Relaxed structures: NaAgO

The Na and Ag atoms of NaAgO were arranged in different patterns on the sites that they share. All patterns used one cell of 12 atoms with 8 of these sites, and the atoms and the lattice relaxed.

NaAgO (P42/mmc), relaxed in PBEsol (Quantum ESPRESSO):
{"group": "P4_2/mmc", "cell": {"a": 4.007, "c": 5.466}, "sites": [["Ag", "2e", 0, 0, 0.25], ["Na", "2f", 0.5, 0.5, 0.25], ["O", "2c", 0, 0.5, 0]]}

NaAgO (P4/nmm), relaxed in PBEsol (Quantum ESPRESSO):
{"group": "P4/nmm", "origin": 2, "cell": {"a": 3.908, "c": 5.692}, "sites": [["Ag", "2a", 0.25, 0.75, 0], ["Na", "2b", 0.25, 0.75, 0.5], ["O", "2c", 0.25, 0.25, 0.2753]]}
